Sn6AlGa2N3 (C2/m)

This crystal was derived from Zr2GaN (R-3m) by replacing 33.3% of the Ga by Al in an ordered pattern, then replacing Zr by Sn.

Our DFT code relaxed the cell in r2SCAN, with our DFT code's soft PAW datasets, plane waves to 500 eV, Gaussian smearing of 0.1 eV. A copy was also relaxed with PBEsol (our DFT code).

Computing times, on virtual CPUs of a shared AMD EPYC server
Method | k-points | One run
r2SCAN (our DFT code) | 7×7×5 | 2.2 min on 1 CPU
r2SCAN (VASP) | 7×7×5 | not given
PBEsol (our DFT code) | 7×7×5 | 90 s on 1 CPU
r2SCAN+SOC (our DFT code) | 7×7×5 | 2 min on 4 CPUs
HISS+SOC (our DFT code) | 7×7×5 | 5 min on 16 CPUs
HSE06 (our DFT code) | 7×7×5 | 80 s on 8 CPUs
One run is the wall time to compute the 12-atom cell from scratch, at fixed geometry with those k-points, plus any analysis of its bands, orbitals and charges, which differs between methods.

A machine-learned potential finds that this structure, once disturbed, distorts and gains at least 127 meV per atom. The density of states is a broadened average over interpolated bands, and can be 20% or more from the value at the Fermi level itself.

Property | r2SCAN | PBEsol
Formation energy (eV/atom) | 0.446 | 0.270
Volume per atom (Å³) | 18.93 | 18.59
Bulk modulus (GPa) | n/a | 66
Density of states within 0.4 eV of E_F (states/eV per atom) | 0.31 | 0.34

It has no band gap in r2SCAN. It has none in HISS+SOC or HSE06 either. The machine-learned potential PET-MAD-S 1.6 has no result, as it relaxes the crystal to another structure.

At 0 K, PBEsol finds it unstable, with imaginary vibration at the zone centre (down to 49i cm⁻¹). In r2SCAN it is unstable against its elements.

The crystal is monoclinic, C2/m (No. 12), with a = 5.585 Å, b = 9.697 Å, c = 8.602 Å, β = 102.7°. Its sites are N 2d (0, 1/2, 1/2), 4h (0, 0.165, 1/2); Al 2a (0, 0, 0); Ga 4g (0, 0.337, 0); Sn 8j (0.272, 0.167, 0.320), 4i (0.227, 0, 0.676).